Relaxed structures: CdF2

A uniaxial stress strained CdF2 along [001]. Positive strain is tensile. The atoms and the rest of the lattice relaxed, so that the only stress is the imposed one.

CdF2 (Fm-3m), -1% uniaxial strain along [001], relaxed in PBEsol (GPAW):
{"group": "I4/mmm", "cell": {"a": 3.813, "c": 5.323}, "sites": [["Cd", "2a", 0, 0, 0], ["F", "4d", 0, 0.5, 0.25]]}

CdF2 (Fm-3m), -1% uniaxial strain along [001], relaxed in PBE (VASP):
{"group": "I4/mmm", "cell": {"a": 3.891, "c": 5.433}, "sites": [["Cd", "2a", 0, 0, 0], ["F", "4d", 0, 0.5, 0.25]]}

CdF2 (Fm-3m), -2% uniaxial strain along [001], relaxed in PBEsol (GPAW):
{"group": "I4/mmm", "cell": {"a": 3.824, "c": 5.269}, "sites": [["Cd", "2a", 0, 0, 0], ["F", "4d", 0, 0.5, 0.25]]}

CdF2 (Fm-3m), -2% uniaxial strain along [001], relaxed in PBE (VASP):
{"group": "I4/mmm", "cell": {"a": 3.902, "c": 5.378}, "sites": [["Cd", "2a", 0, 0, 0], ["F", "4d", 0, 0.5, 0.25]]}

CdF2 (Fm-3m), -3% uniaxial strain along [001], relaxed in PBEsol (GPAW):
{"group": "I4/mmm", "cell": {"a": 3.835, "c": 5.215}, "sites": [["Cd", "2a", 0, 0, 0], ["F", "4d", 0, 0.5, 0.25]]}

CdF2 (Fm-3m), -3% uniaxial strain along [001], relaxed in PBE (VASP):
{"group": "I4/mmm", "cell": {"a": 3.913, "c": 5.323}, "sites": [["Cd", "2a", 0, 0, 0], ["F", "4d", 0, 0.5, 0.25]]}

CdF2 (Fm-3m), -3% uniaxial strain along [001], other dimensions held, relaxed in PBEsol (GPAW):
{"group": "I4/mmm", "cell": {"a": 3.802, "c": 5.215}, "sites": [["Cd", "2a", 0, 0, 0], ["F", "4d", 0, 0.5, 0.25]]}

CdF2 (Fm-3m), -3% uniaxial strain along [001], other dimensions held, relaxed in PBE (VASP):
{"group": "I4/mmm", "cell": {"a": 3.88, "c": 5.323}, "sites": [["Cd", "2a", 0, 0, 0], ["F", "4d", 0, 0.5, 0.25]]}
